Relaxed structures: Pd5AuIn4

In Pd5AuIn4, one Au atom in 4 was replaced by Li or Cu. All runs used one cell of 40 atoms, in which the atoms and the lattice relaxed.

Pd5AuIn4 (P4/mmm), relaxed in r2SCAN:
{"group": "P4/mmm", "cell": {"a": 3.292, "c": 15.837}, "sites": [["Au", "1d", 0.5, 0.5, 0.5], ["In", "2h", 0.5, 0.5, 0.1019], ["In", "2h", 0.5, 0.5, 0.3069], ["Pd", "1a", 0, 0, 0], ["Pd", "2g", 0, 0, 0.2039], ["Pd", "2g", 0, 0, 0.3993]]}

Pd5AuIn4 (P4/mmm), relaxed in PBEsol:
{"group": "P4/mmm", "cell": {"a": 3.278, "c": 15.647}, "sites": [["Au", "1d", 0.5, 0.5, 0.5], ["In", "2h", 0.5, 0.5, 0.1021], ["In", "2h", 0.5, 0.5, 0.3074], ["Pd", "1a", 0, 0, 0], ["Pd", "2g", 0, 0, 0.2045], ["Pd", "2g", 0, 0, 0.4005]]}

Li substituting for Au in Pd5AuIn4 (P4/mmm), 1 in 4, relaxed in r2SCAN:
{"group": "I4/mmm", "cell": {"a": 6.565, "c": 31.698}, "sites": [["Au", "2a", 0, 0, 0], ["Au", "4c", 0, 0.5, 0], ["In", "4e", 0, 0, 0.0956], ["In", "4e", 0, 0, 0.199], ["In", "4e", 0, 0, 0.3014], ["In", "4e", 0, 0, 0.4039], ["In", "8g", 0, 0.5, 0.0959], ["In", "8g", 0, 0.5, 0.1988], ["Li", "2b", 0, 0, 0.5], ["Pd", "8f", 0.25, 0.25, 0.25], ["Pd", "16m", 0.2468, 0.2468, 0.4507], ["Pd", "16m", 0.249, 0.249, 0.1476]]}

Li substituting for Au in Pd5AuIn4 (P4/mmm), 1 in 4, relaxed in PBEsol:
{"group": "I4/mmm", "cell": {"a": 6.54, "c": 31.291}, "sites": [["Au", "2a", 0, 0, 0], ["Au", "4c", 0, 0.5, 0], ["In", "4e", 0, 0, 0.0952], ["In", "4e", 0, 0, 0.1989], ["In", "4e", 0, 0, 0.3015], ["In", "4e", 0, 0, 0.404], ["In", "8g", 0, 0.5, 0.0957], ["In", "8g", 0, 0.5, 0.1987], ["Li", "2b", 0, 0, 0.5], ["Pd", "8f", 0.25, 0.25, 0.25], ["Pd", "16m", 0.2462, 0.2462, 0.4513], ["Pd", "16m", 0.2488, 0.2488, 0.1473]]}

Cu substituting for Au in Pd5AuIn4 (P4/mmm), 1 in 4, relaxed in r2SCAN:
{"group": "I4/mmm", "cell": {"a": 6.579, "c": 31.475}, "sites": [["Au", "2a", 0, 0, 0], ["Au", "4c", 0, 0.5, 0], ["Cu", "2b", 0, 0, 0.5], ["In", "4e", 0, 0, 0.0936], ["In", "4e", 0, 0, 0.1989], ["In", "4e", 0, 0, 0.3016], ["In", "4e", 0, 0, 0.403], ["In", "8g", 0, 0.5, 0.0956], ["In", "8g", 0, 0.5, 0.1986], ["Pd", "8f", 0.25, 0.25, 0.25], ["Pd", "16m", 0.2412, 0.2412, 0.4516], ["Pd", "16m", 0.2472, 0.2472, 0.1471]]}

Cu substituting for Au in Pd5AuIn4 (P4/mmm), 1 in 4, relaxed in PBEsol:
{"group": "I4/mmm", "cell": {"a": 6.559, "c": 31.04}, "sites": [["Au", "2a", 0, 0, 0], ["Au", "4c", 0, 0.5, 0], ["Cu", "2b", 0, 0, 0.5], ["In", "4e", 0, 0, 0.0935], ["In", "4e", 0, 0, 0.1989], ["In", "4e", 0, 0, 0.3016], ["In", "4e", 0, 0, 0.4032], ["In", "8g", 0, 0.5, 0.0954], ["In", "8g", 0, 0.5, 0.1986], ["Pd", "8f", 0.25, 0.25, 0.25], ["Pd", "16m", 0.2413, 0.2413, 0.452], ["Pd", "16m", 0.247, 0.247, 0.1468]]}
